Relaxed structures from a DFT study of interstitial Cu in WS2 (P63/mmc)

They can include metastable forms and reference structures, such as a clean host or a free molecule. Learned potentials proposed many of the starting structures, and made any amorphous part.

A periodic cell (CuS36W18, charge +1), relaxed in r2SCAN+rVV10:
55
Lattice="9.5115 0 0 4.7557 8.2372 0 0 0 12.4942" pbc="T T T"
Cu 3.154 1.827 0.443
S 1.506 0.871 1.613
S 4.836 0.876 1.61
S 7.927 0.921 1.629
S 6.35 3.668 1.621
S 9.508 3.667 1.619
S 3.175 3.752 1.609
S 4.759 6.407 1.628
S 7.928 6.403 1.618
S 11.099 6.409 1.624
W 3.165 1.827 3.152
W 6.347 1.841 3.188
W 9.496 1.84 3.188
W 4.768 4.575 3.187
W 7.924 4.574 3.18
W 11.079 4.576 3.184
W 6.342 7.302 3.187
W 9.503 7.304 3.184
W 12.677 7.318 3.184
S 1.601 0.925 4.721
S 4.743 0.924 4.72
S 7.926 0.917 4.747
S 3.171 3.647 4.72
S 6.349 3.666 4.75
S 9.511 3.666 4.748
S 4.758 6.407 4.747
S 7.93 6.405 4.748
S 11.097 6.407 4.745
S 3.17 1.829 7.77
S 6.349 1.832 7.759
S 9.5 1.83 7.758
S 4.762 4.581 7.758
S 7.926 4.575 7.77
S 11.088 4.582 7.757
S 6.336 7.31 7.758
S 9.513 7.311 7.757
S 12.68 7.319 7.769
W 1.568 0.905 9.307
W 4.782 0.904 9.308
W 7.931 0.92 9.326
W 3.174 3.691 9.308
W 6.344 3.663 9.323
W 9.519 3.663 9.323
W 4.762 6.409 9.325
W 7.931 6.413 9.323
W 11.099 6.409 9.324
S 3.169 1.828 10.806
S 6.34 1.826 10.88
S 9.511 1.826 10.879
S 4.753 4.575 10.88
S 7.926 4.574 10.88
S 11.095 4.576 10.881
S 6.338 7.321 10.879
S 9.512 7.318 10.881
S 12.68 7.318 10.883

A periodic cell (CuS36W18, charge -1), relaxed in r2SCAN+rVV10:
55
Lattice="9.5115 0 0 4.7557 8.2372 0 0 0 12.4942" pbc="T T T"
Cu 14.247 8.223 0.013
S 1.573 0.911 1.6
S 4.763 0.929 1.612
S 7.952 0.906 1.601
S 3.188 3.665 1.616
S 6.33 3.661 1.622
S 9.514 3.666 1.614
S 4.755 6.443 1.594
S 7.926 6.41 1.617
S 11.094 6.409 1.621
W 3.18 1.835 3.188
W 6.337 1.828 3.192
W 9.511 1.831 3.177
W 4.752 4.589 3.197
W 7.916 4.569 3.172
W 11.102 4.56 3.171
W 6.335 7.327 3.178
W 9.499 7.336 3.174
W 12.682 7.326 3.181
S 1.588 0.924 4.739
S 4.76 0.92 4.743
S 7.935 0.921 4.743
S 3.183 3.667 4.744
S 6.333 3.665 4.738
S 9.513 3.671 4.729
S 4.76 6.424 4.746
S 7.931 6.406 4.732
S 11.086 6.403 4.729
S 9.507 1.812 7.741
S 7.935 4.574 7.75
S 11.084 4.569 7.743
S 6.332 7.316 7.744
S 9.507 7.318 7.744
S 12.679 7.313 7.75
S 3.181 1.835 7.758
S 6.336 1.833 7.755
S 4.754 4.569 7.758
W 1.585 0.912 9.306
W 4.769 0.903 9.313
W 7.931 0.911 9.309
W 9.516 3.646 9.29
W 3.166 3.678 9.316
W 6.352 3.67 9.315
W 4.757 6.406 9.311
W 7.93 6.411 9.296
W 11.086 6.402 9.299
S 3.174 1.83 10.865
S 6.341 1.829 10.869
S 9.514 1.788 10.895
S 4.755 4.57 10.873
S 7.937 4.577 10.865
S 11.08 4.572 10.871
S 6.317 7.335 10.885
S 9.505 7.309 10.874
S 12.691 7.326 10.884

A periodic cell (CuS36W18, atomic moments summing to 0.8 μB), relaxed in r2SCAN+rVV10:
55
Lattice="9.5115 0 0 4.7557 8.2372 0 0 0 12.4942" pbc="T T T"
Cu 14.25 8.227 0.008
S 1.574 0.912 1.607
S 4.761 0.925 1.606
S 7.947 0.91 1.607
S 3.179 3.667 1.607
S 6.338 3.665 1.609
S 9.513 3.666 1.609
S 4.757 6.438 1.602
S 7.927 6.412 1.611
S 11.098 6.412 1.612
W 3.176 1.835 3.172
W 6.334 1.831 3.175
W 9.509 1.835 3.177
W 4.752 4.579 3.177
W 7.919 4.573 3.166
W 11.098 4.569 3.165
W 6.34 7.323 3.178
W 9.504 7.329 3.167
W 12.677 7.323 3.179
S 1.592 0.925 4.731
S 4.759 0.923 4.73
S 7.928 0.923 4.733
S 3.179 3.666 4.73
S 6.337 3.665 4.728
S 9.514 3.672 4.727
S 4.759 6.414 4.734
S 7.934 6.407 4.728
S 11.09 6.406 4.727
S 3.177 1.832 7.76
S 6.333 1.831 7.759
S 9.509 1.824 7.753
S 4.753 4.566 7.76
S 7.93 4.573 7.76
S 11.087 4.571 7.757
S 6.34 7.315 7.754
S 9.508 7.315 7.758
S 12.675 7.313 7.756
W 1.59 0.915 9.308
W 4.763 0.908 9.32
W 7.927 0.915 9.309
W 3.169 3.668 9.322
W 6.348 3.665 9.321
W 9.516 3.658 9.311
W 4.758 6.403 9.309
W 7.933 6.407 9.313
W 11.09 6.403 9.315
S 3.17 1.826 10.875
S 6.341 1.826 10.876
S 9.511 1.798 10.885
S 4.754 4.572 10.878
S 7.929 4.572 10.878
S 11.088 4.571 10.88
S 6.32 7.329 10.88
S 9.506 7.313 10.881
S 12.693 7.325 10.878

A periodic cell (CuS36W18, atomic moments summing to 0.8 μB), relaxed in r2SCAN+rVV10:
55
Lattice="9.5115 0 0 4.7557 8.2372 0 0 0 12.4942" pbc="T T T"
Cu 9.505 1.778 0.438
S 1.663 0.869 1.606
S 4.756 0.916 1.618
S 7.854 0.864 1.6
S 3.191 3.66 1.61
S 6.335 3.656 1.611
S 9.518 3.734 1.586
S 4.757 6.402 1.6
S 7.933 6.397 1.621
S 11.098 6.396 1.62
W 3.182 1.837 3.184
W 6.326 1.827 3.183
W 9.51 1.84 3.157
W 4.757 4.586 3.173
W 7.918 4.557 3.176
W 11.109 4.557 3.176
W 6.329 7.293 3.178
W 9.508 7.319 3.177
W 12.689 7.293 3.181
S 1.576 0.915 4.72
S 4.757 0.911 4.744
S 7.947 0.916 4.721
S 9.518 3.646 4.724
S 3.191 3.663 4.744
S 6.337 3.657 4.742
S 4.759 6.404 4.748
S 7.934 6.394 4.736
S 11.098 6.395 4.738
S 3.189 1.842 7.736
S 6.335 1.842 7.739
S 9.506 1.832 7.731
S 4.758 4.585 7.748
S 7.927 4.591 7.735
S 11.102 4.592 7.735
S 6.343 7.324 7.734
S 9.512 7.328 7.747
S 12.683 7.32 7.735
W 1.604 0.925 9.28
W 4.766 0.921 9.305
W 7.922 0.916 9.288
W 3.178 3.676 9.302
W 6.353 3.679 9.302
W 9.518 3.682 9.281
W 4.763 6.421 9.303
W 7.934 6.42 9.302
W 11.104 6.423 9.305
S 9.515 1.839 10.795
S 3.175 1.837 10.858
S 6.344 1.839 10.86
S 4.758 4.584 10.862
S 7.935 4.586 10.86
S 11.096 4.585 10.861
S 6.34 7.338 10.859
S 9.512 7.327 10.867
S 12.686 7.33 10.863

A periodic cell (CuS76W38, charge +1), relaxed in r2SCAN+rVV10:
115
Lattice="-11.0967 -8.2372 0 -12.6819 5.4914 0 -6.341 0 -12.4942" pbc="T T T"
Cu -26.957 -0.919 -12.064
S -15.932 -7.368 -10.911
S -23.777 -4.588 -10.905
S -20.614 -4.573 -10.907
S -17.448 -4.569 -10.909
S -14.266 -4.487 -10.912
S -25.287 -1.875 -10.911
S -22.184 -1.827 -10.905
S -19.024 -1.827 -10.908
S -15.859 -1.823 -10.905
S -12.671 -1.822 -10.905
S -9.506 -1.825 -10.907
S -23.768 0.922 -10.909
S -20.605 0.916 -10.908
S -17.439 0.913 -10.908
S -14.266 0.909 -10.907
S -11.097 0.916 -10.907
S -7.938 0.921 -10.905
S -15.853 3.649 -10.908
S -19.025 3.651 -10.905
W -14.268 -6.407 -9.358
W -17.454 -6.392 -9.34
W -25.368 -3.682 -9.34
W -22.198 -3.659 -9.345
W -19.028 -3.657 -9.347
W -15.871 -3.654 -9.34
W -12.662 -3.653 -9.34
W -23.763 -0.902 -9.34
W -20.606 -0.913 -9.344
W -17.44 -0.914 -9.344
W -14.266 -0.919 -9.345
W -11.092 -0.911 -9.343
W -7.923 -0.912 -9.345
W -22.188 1.834 -9.346
W -19.023 1.828 -9.344
W -15.853 1.824 -9.346
W -12.682 1.824 -9.343
W -9.517 1.833 -9.344
W -17.435 4.556 -9.339
S -15.845 -7.317 -7.799
S -20.612 -4.572 -7.785
S -17.446 -4.57 -7.777
S -14.266 -4.584 -7.8
S -11.087 -4.57 -7.778
S -25.371 -1.826 -7.799
S -22.19 -1.829 -7.782
S -19.024 -1.829 -7.784
S -15.854 -1.828 -7.782
S -12.676 -1.827 -7.781
S -9.505 -1.826 -7.785
S -20.606 0.917 -7.784
S -17.437 0.914 -7.783
S -14.267 0.91 -7.785
S -11.096 0.916 -7.781
S -7.931 0.919 -7.782
S -19.023 3.658 -7.781
S -15.852 3.651 -7.777
S -12.682 3.655 -7.781
S -17.435 -6.413 -4.679
S -14.274 -6.407 -4.679
S -11.12 -6.405 -4.707
S -22.203 -3.683 -4.707
S -19.013 -3.683 -4.707
S -15.846 -3.665 -4.682
S -12.688 -3.657 -4.682
S -9.525 -3.643 -4.707
S -20.608 -0.916 -4.712
S -17.415 -0.913 -4.706
S -14.26 -0.915 -4.679
S -11.1 -0.91 -4.68
S -7.926 -0.909 -4.682
S -4.752 -0.91 -4.679
S -19.009 1.848 -4.707
S -15.846 1.832 -4.681
S -12.685 1.823 -4.679
S -9.512 1.823 -4.682
S -14.273 4.572 -4.682
W -7.925 -4.545 -3.168
W -22.22 -1.846 -3.169
W -18.995 -1.846 -3.168
W -12.686 -7.322 -3.126
W -20.608 -4.575 -3.137
W -17.435 -4.581 -3.126
W -14.265 -4.578 -3.118
W -11.095 -4.577 -3.137
W -15.847 -1.831 -3.126
W -12.679 -1.829 -3.117
W -9.513 -1.826 -3.126
W -6.338 -1.827 -3.125
W -17.439 0.914 -3.136
W -14.267 0.913 -3.117
W -11.098 0.916 -3.117
W -7.925 0.917 -3.118
W -4.755 0.915 -3.115
W -15.854 3.661 -3.118
W -12.684 3.656 -3.126
S -20.608 -0.916 -1.686
S -14.264 -6.408 -1.556
S -11.091 -6.411 -1.581
S -22.194 -3.655 -1.581
S -19.022 -3.655 -1.58
S -15.852 -3.661 -1.561
S -12.673 -3.666 -1.562
S -9.505 -3.665 -1.58
S -6.347 -3.665 -1.58
S -17.442 -0.92 -1.58
S -14.267 -0.919 -1.556
S -11.094 -0.915 -1.556
S -7.926 -0.916 -1.561
S -4.757 -0.917 -1.556
S -15.861 1.825 -1.562
S -12.684 1.832 -1.556
S -9.511 1.84 -1.562
S -6.341 1.832 -1.556
S -14.266 4.575 -1.561

A periodic cell (CuS36W18, charge +1), relaxed in r2SCAN+rVV10:
55
Lattice="9.5115 0 0 4.7557 8.2372 0 0 0 12.4942" pbc="T T T"
S 1.565 0.886 1.571
S 4.73 0.889 1.57
S 7.903 0.9 1.563
S 3.146 3.627 1.563
S 6.327 3.634 1.564
S 9.482 3.634 1.566
S 4.741 6.388 1.564
S 7.901 6.389 1.573
S 11.062 6.387 1.563
W 3.138 1.791 3.129
W 6.31 1.8 3.126
W 9.484 1.799 3.128
W 4.733 4.542 3.108
W 7.898 4.549 3.13
W 11.063 4.542 3.112
W 6.316 7.295 3.135
W 9.475 7.294 3.132
W 12.651 7.3 3.108
S 1.561 0.891 4.691
S 4.735 0.893 4.69
S 7.902 0.888 4.682
S 3.15 3.65 4.675
S 6.315 3.637 4.683
S 9.493 3.636 4.684
S 4.713 6.371 4.674
S 7.903 6.382 4.691
S 11.089 6.375 4.677
Cu 12.643 5.45 6.274
S 3.123 1.826 7.88
S 6.291 1.821 7.872
S 9.465 1.82 7.87
S 4.693 4.575 7.888
S 7.879 4.569 7.871
S 11.068 4.58 7.887
S 6.29 7.313 7.878
S 9.467 7.313 7.88
S 12.632 7.297 7.886
W 1.541 0.914 9.433
W 4.715 0.912 9.435
W 7.887 0.919 9.431
W 6.308 3.656 9.43
W 9.463 3.655 9.425
W 7.883 6.401 9.433
W 3.129 3.652 9.455
W 4.72 6.407 9.451
W 11.05 6.409 9.454
S 3.122 1.813 10.998
S 6.297 1.824 10.991
S 9.46 1.828 10.988
S 4.719 4.563 10.999
S 7.881 4.562 10.989
S 11.038 4.562 10.996
S 6.3 7.318 10.996
S 9.456 7.316 10.998
S 12.638 7.322 10.997

A periodic cell (CuS36W18, charge +1), relaxed in HSE06:
55
Lattice="9.5115 0 0 4.7557 8.2372 0 0 0 12.4942" pbc="T T T"
Cu 3.154 1.827 0.443
S 1.505 0.87 1.623
S 4.835 0.875 1.62
S 7.926 0.92 1.639
S 6.348 3.667 1.631
S 9.506 3.666 1.629
S 3.174 3.751 1.619
S 4.758 6.406 1.638
S 7.927 6.402 1.628
S 11.098 6.408 1.634
W 3.166 1.827 3.152
W 6.347 1.841 3.188
W 9.496 1.84 3.188
W 4.768 4.575 3.187
W 7.924 4.574 3.18
W 11.079 4.576 3.184
W 6.342 7.302 3.187
W 9.504 7.304 3.184
W 12.677 7.318 3.184
S 1.6 0.924 4.711
S 4.742 0.923 4.71
S 7.925 0.916 4.737
S 3.17 3.646 4.71
S 6.348 3.666 4.739
S 9.509 3.665 4.738
S 4.756 6.406 4.737
S 7.928 6.404 4.738
S 11.095 6.406 4.735
S 3.171 1.83 7.78
S 6.35 1.833 7.769
S 9.501 1.831 7.769
S 4.763 4.582 7.769
S 7.927 4.576 7.78
S 11.089 4.582 7.767
S 6.338 7.311 7.768
S 9.514 7.312 7.767
S 12.681 7.32 7.779
W 1.568 0.905 9.307
W 4.782 0.904 9.308
W 7.93 0.92 9.326
W 3.174 3.691 9.308
W 6.344 3.663 9.323
W 9.519 3.663 9.323
W 4.761 6.408 9.325
W 7.931 6.413 9.323
W 11.099 6.409 9.324
S 3.17 1.829 10.796
S 6.341 1.827 10.87
S 9.512 1.827 10.869
S 4.754 4.576 10.87
S 7.927 4.575 10.87
S 11.097 4.577 10.871
S 6.339 7.322 10.869
S 9.513 7.319 10.871
S 12.681 7.319 10.873

A periodic cell (CuS36W18, net moment 1 μB), relaxed in HSE06:
55
Lattice="9.5115 0 0 4.7557 8.2372 0 0 0 12.4942" pbc="T T T"
Cu 14.251 8.227 0.006
S 1.577 0.914 1.622
S 4.76 0.924 1.613
S 7.941 0.912 1.622
S 3.179 3.666 1.615
S 6.336 3.663 1.616
S 9.512 3.664 1.618
S 4.756 6.431 1.617
S 7.925 6.411 1.619
S 11.097 6.41 1.62
W 3.177 1.835 3.17
W 6.334 1.831 3.173
W 9.51 1.835 3.178
W 4.752 4.579 3.176
W 7.919 4.572 3.164
W 11.098 4.569 3.163
W 6.341 7.323 3.178
W 9.504 7.33 3.164
W 12.677 7.323 3.179
S 1.592 0.924 4.721
S 4.758 0.922 4.717
S 7.926 0.923 4.723
S 3.178 3.665 4.718
S 6.336 3.663 4.716
S 9.513 3.672 4.714
S 4.758 6.412 4.725
S 7.933 6.406 4.715
S 11.088 6.404 4.714
S 3.179 1.833 7.773
S 6.334 1.832 7.772
S 9.51 1.826 7.763
S 4.755 4.566 7.773
S 7.932 4.574 7.772
S 11.089 4.572 7.77
S 6.342 7.315 7.764
S 9.509 7.316 7.77
S 12.675 7.313 7.766
W 1.59 0.915 9.308
W 4.763 0.908 9.323
W 7.926 0.915 9.308
W 3.169 3.669 9.325
W 6.348 3.665 9.324
W 9.515 3.658 9.312
W 4.758 6.402 9.309
W 7.933 6.406 9.315
W 11.089 6.402 9.317
S 3.171 1.827 10.867
S 6.342 1.827 10.868
S 9.512 1.806 10.87
S 4.756 4.573 10.87
S 7.931 4.574 10.871
S 11.089 4.572 10.873
S 6.326 7.327 10.865
S 9.507 7.314 10.874
S 12.69 7.324 10.863

A periodic cell (CuS36W18, charge -1), relaxed in HSE06:
55
Lattice="9.5115 0 0 4.7557 8.2372 0 0 0 12.4942" pbc="T T T"
Cu 14.249 8.226 0.01
S 1.577 0.912 1.615
S 4.762 0.928 1.619
S 7.946 0.907 1.616
S 3.187 3.664 1.622
S 6.328 3.659 1.627
S 9.511 3.665 1.622
S 4.754 6.44 1.609
S 7.925 6.408 1.626
S 11.092 6.407 1.629
W 3.181 1.835 3.185
W 6.338 1.827 3.189
W 9.511 1.832 3.177
W 4.752 4.591 3.194
W 7.915 4.566 3.17
W 11.102 4.559 3.168
W 6.337 7.328 3.179
W 9.499 7.338 3.171
W 12.682 7.326 3.182
S 1.588 0.924 4.729
S 4.759 0.92 4.73
S 7.933 0.921 4.734
S 3.182 3.666 4.731
S 6.33 3.662 4.726
S 9.512 3.669 4.716
S 4.759 6.423 4.737
S 7.931 6.404 4.719
S 11.084 6.401 4.716
S 9.509 1.814 7.75
S 3.184 1.837 7.77
S 6.336 1.834 7.768
S 4.756 4.569 7.771
S 7.938 4.575 7.763
S 11.084 4.571 7.757
S 6.335 7.317 7.753
S 9.507 7.317 7.757
S 12.679 7.313 7.758
W 1.585 0.911 9.305
W 4.769 0.9 9.315
W 7.931 0.911 9.307
W 9.515 3.645 9.294
W 3.165 3.679 9.319
W 6.352 3.671 9.317
W 4.757 6.406 9.309
W 7.929 6.411 9.299
W 11.086 6.402 9.302
S 3.175 1.83 10.858
S 6.342 1.829 10.861
S 9.514 1.795 10.879
S 4.756 4.573 10.865
S 7.939 4.578 10.86
S 11.081 4.573 10.865
S 6.321 7.333 10.871
S 9.505 7.31 10.869
S 12.689 7.325 10.869

A periodic cell (CuS36W18, net moment 1 μB), relaxed in HSE06:
55
Lattice="9.5115 0 0 4.7557 8.2372 0 0 0 12.4942" pbc="T T T"
Cu 3.156 1.81 0.413
S 4.81 0.876 1.65
S 7.926 0.925 1.642
S 6.347 3.658 1.634
S 9.507 3.663 1.626
S 3.176 3.76 1.607
S 4.758 6.411 1.637
S 7.927 6.383 1.631
S 11.098 6.406 1.641
S 1.527 0.872 1.65
W 6.345 1.84 3.194
W 9.495 1.849 3.191
W 3.167 1.904 3.189
W 4.761 4.581 3.188
W 7.921 4.567 3.182
W 11.093 4.571 3.187
W 6.35 7.268 3.196
W 9.492 7.277 3.195
W 12.68 7.32 3.183
S 1.602 0.913 4.717
S 4.738 0.915 4.72
S 7.927 0.918 4.736
S 3.177 3.685 4.75
S 6.345 3.663 4.738
S 9.506 3.667 4.74
S 4.753 6.407 4.74
S 7.926 6.383 4.745
S 11.101 6.403 4.734
S 3.169 1.828 7.753
S 6.357 1.833 7.763
S 9.497 1.832 7.764
S 4.764 4.584 7.762
S 7.927 4.576 7.78
S 11.087 4.584 7.762
S 6.338 7.309 7.763
S 9.515 7.309 7.764
S 12.681 7.321 7.778
W 1.572 0.908 9.293
W 4.777 0.91 9.292
W 7.931 0.915 9.325
W 3.172 3.683 9.293
W 6.344 3.664 9.321
W 9.518 3.663 9.321
W 4.76 6.411 9.322
W 7.93 6.412 9.32
W 11.102 6.408 9.324
S 3.171 1.83 10.768
S 6.337 1.827 10.867
S 9.515 1.827 10.867
S 4.75 4.574 10.867
S 7.927 4.575 10.87
S 11.102 4.573 10.868
S 6.341 7.326 10.865
S 9.512 7.327 10.865
S 12.682 7.32 10.877

A periodic cell (CuS36W18, charge +1), relaxed in DD-RSH-CAM:
55
Lattice="9.5115 0 0 4.7557 8.2372 0 0 0 12.4942" pbc="T T T"
Cu 3.156 1.827 0.424
S 1.507 0.871 1.634
S 4.833 0.876 1.631
S 7.926 0.92 1.636
S 6.349 3.667 1.631
S 9.508 3.666 1.629
S 3.174 3.75 1.63
S 4.758 6.406 1.636
S 7.927 6.403 1.628
S 11.097 6.408 1.632
W 3.166 1.827 3.162
W 6.349 1.839 3.189
W 9.494 1.839 3.19
W 4.768 4.578 3.189
W 7.925 4.575 3.18
W 11.079 4.579 3.187
W 6.34 7.302 3.189
W 9.506 7.304 3.187
W 12.677 7.318 3.184
S 1.597 0.922 4.717
S 4.746 0.922 4.716
S 7.926 0.915 4.74
S 3.171 3.649 4.716
S 6.349 3.666 4.741
S 9.509 3.665 4.74
S 4.756 6.407 4.74
S 7.928 6.404 4.74
S 11.097 6.407 4.739
S 3.171 1.83 7.769
S 6.352 1.833 7.766
S 9.499 1.832 7.765
S 4.765 4.583 7.765
S 7.926 4.576 7.779
S 11.087 4.583 7.764
S 6.337 7.309 7.765
S 9.514 7.309 7.765
S 12.68 7.32 7.779
W 1.566 0.904 9.299
W 4.785 0.903 9.3
W 7.93 0.919 9.326
W 3.174 3.693 9.3
W 6.344 3.663 9.324
W 9.518 3.662 9.323
W 4.761 6.408 9.326
W 7.93 6.413 9.323
W 11.098 6.408 9.325
S 3.17 1.829 10.769
S 6.339 1.826 10.871
S 9.513 1.825 10.87
S 4.753 4.575 10.871
S 7.927 4.575 10.875
S 11.098 4.575 10.872
S 6.338 7.323 10.87
S 9.513 7.321 10.872
S 12.68 7.319 10.878

A periodic cell (CuS36W18, net moment 1 μB), relaxed in DD-RSH-CAM:
55
Lattice="9.5115 0 0 4.7557 8.2372 0 0 0 12.4942" pbc="T T T"
Cu 14.252 8.228 0.005
S 1.581 0.916 1.626
S 4.76 0.925 1.612
S 7.938 0.915 1.626
S 3.179 3.666 1.613
S 6.336 3.663 1.615
S 9.512 3.665 1.616
S 4.757 6.427 1.621
S 7.926 6.411 1.618
S 11.097 6.411 1.619
W 3.179 1.836 3.172
W 6.333 1.832 3.175
W 9.51 1.836 3.18
W 4.752 4.578 3.177
W 7.919 4.572 3.164
W 11.098 4.568 3.163
W 6.342 7.323 3.18
W 9.504 7.33 3.165
W 12.677 7.323 3.182
S 1.593 0.925 4.724
S 4.758 0.922 4.721
S 7.926 0.923 4.727
S 3.178 3.666 4.721
S 6.336 3.664 4.719
S 9.513 3.673 4.717
S 4.758 6.412 4.728
S 7.934 6.406 4.718
S 11.088 6.404 4.717
S 3.18 1.833 7.77
S 6.333 1.832 7.769
S 9.509 1.826 7.759
S 4.754 4.565 7.77
S 7.931 4.574 7.769
S 11.089 4.571 7.766
S 6.342 7.315 7.76
S 9.508 7.316 7.767
S 12.674 7.312 7.763
W 1.591 0.915 9.306
W 4.763 0.907 9.322
W 7.926 0.915 9.306
W 3.169 3.669 9.324
W 6.348 3.665 9.323
W 9.515 3.659 9.311
W 4.758 6.401 9.307
W 7.934 6.406 9.313
W 11.088 6.401 9.315
S 3.17 1.827 10.868
S 6.342 1.826 10.869
S 9.511 1.81 10.866
S 4.755 4.573 10.871
S 7.931 4.574 10.873
S 11.088 4.572 10.875
S 6.329 7.324 10.861
S 9.507 7.313 10.876
S 12.686 7.321 10.859

A periodic cell (CuS36W18, charge -1), relaxed in DD-RSH-CAM:
55
Lattice="9.5115 0 0 4.7557 8.2372 0 0 0 12.4942" pbc="T T T"
Cu 14.25 8.226 0.009
S 1.581 0.915 1.619
S 4.762 0.929 1.616
S 7.943 0.909 1.62
S 3.187 3.664 1.62
S 6.328 3.659 1.625
S 9.512 3.665 1.621
S 4.755 6.436 1.613
S 7.926 6.408 1.625
S 11.093 6.408 1.627
W 3.182 1.836 3.186
W 6.337 1.828 3.19
W 9.511 1.833 3.18
W 4.753 4.591 3.195
W 7.914 4.566 3.17
W 11.102 4.559 3.169
W 6.338 7.327 3.182
W 9.499 7.338 3.172
W 12.681 7.326 3.185
S 1.589 0.925 4.733
S 4.759 0.92 4.733
S 7.933 0.921 4.738
S 3.183 3.667 4.734
S 6.33 3.663 4.729
S 9.512 3.671 4.719
S 4.76 6.424 4.741
S 7.932 6.403 4.722
S 11.083 6.401 4.72
S 9.508 1.814 7.746
S 6.334 7.316 7.749
S 3.184 1.837 7.767
S 6.335 1.835 7.764
S 4.755 4.567 7.768
S 7.938 4.575 7.76
S 11.084 4.57 7.754
S 9.507 7.317 7.754
S 12.678 7.312 7.755
W 1.586 0.912 9.302
W 4.769 0.899 9.315
W 7.93 0.911 9.305
W 9.515 3.645 9.293
W 3.165 3.679 9.319
W 6.352 3.671 9.317
W 4.757 6.405 9.307
W 7.93 6.41 9.298
W 11.084 6.402 9.301
S 3.175 1.83 10.86
S 6.342 1.829 10.862
S 9.514 1.799 10.875
S 4.756 4.572 10.867
S 7.939 4.578 10.862
S 11.08 4.573 10.867
S 6.324 7.331 10.867
S 9.505 7.309 10.871
S 12.685 7.323 10.864

A periodic cell (CuS36W18, net moment 1 μB), relaxed in DD-RSH-CAM:
55
Lattice="9.5115 0 0 4.7557 8.2372 0 0 0 12.4942" pbc="T T T"
Cu 3.156 1.81 0.406
S 7.925 0.924 1.648
S 6.352 3.662 1.64
S 9.506 3.662 1.636
S 3.175 3.753 1.627
S 4.757 6.407 1.646
S 7.926 6.395 1.635
S 11.099 6.404 1.649
S 1.518 0.872 1.656
S 4.819 0.877 1.656
W 6.347 1.841 3.204
W 9.493 1.843 3.204
W 3.167 1.876 3.193
W 4.764 4.576 3.199
W 7.924 4.578 3.191
W 11.089 4.568 3.199
W 6.346 7.282 3.206
W 9.496 7.289 3.203
W 12.679 7.322 3.194
S 1.6 0.917 4.734
S 4.742 0.918 4.735
S 11.101 6.403 4.745
S 7.926 0.917 4.751
S 3.176 3.672 4.752
S 6.353 3.667 4.751
S 9.503 3.667 4.753
S 4.753 6.405 4.752
S 7.926 6.395 4.757
S 3.166 1.826 7.735
S 6.36 1.835 7.752
S 9.495 1.834 7.753
S 4.764 4.585 7.75
S 7.926 4.576 7.771
S 11.087 4.584 7.75
S 6.338 7.306 7.751
S 9.513 7.309 7.752
S 12.68 7.319 7.768
W 1.571 0.906 9.281
W 4.776 0.912 9.279
W 7.931 0.912 9.316
W 3.173 3.68 9.279
W 6.344 3.665 9.313
W 9.519 3.665 9.313
W 4.759 6.412 9.315
W 7.93 6.412 9.312
W 11.101 6.408 9.315
S 3.17 1.829 10.748
S 6.338 1.826 10.859
S 9.515 1.826 10.86
S 4.748 4.574 10.86
S 7.926 4.575 10.865
S 11.104 4.572 10.86
S 6.341 7.326 10.86
S 9.51 7.33 10.858
S 12.681 7.319 10.871
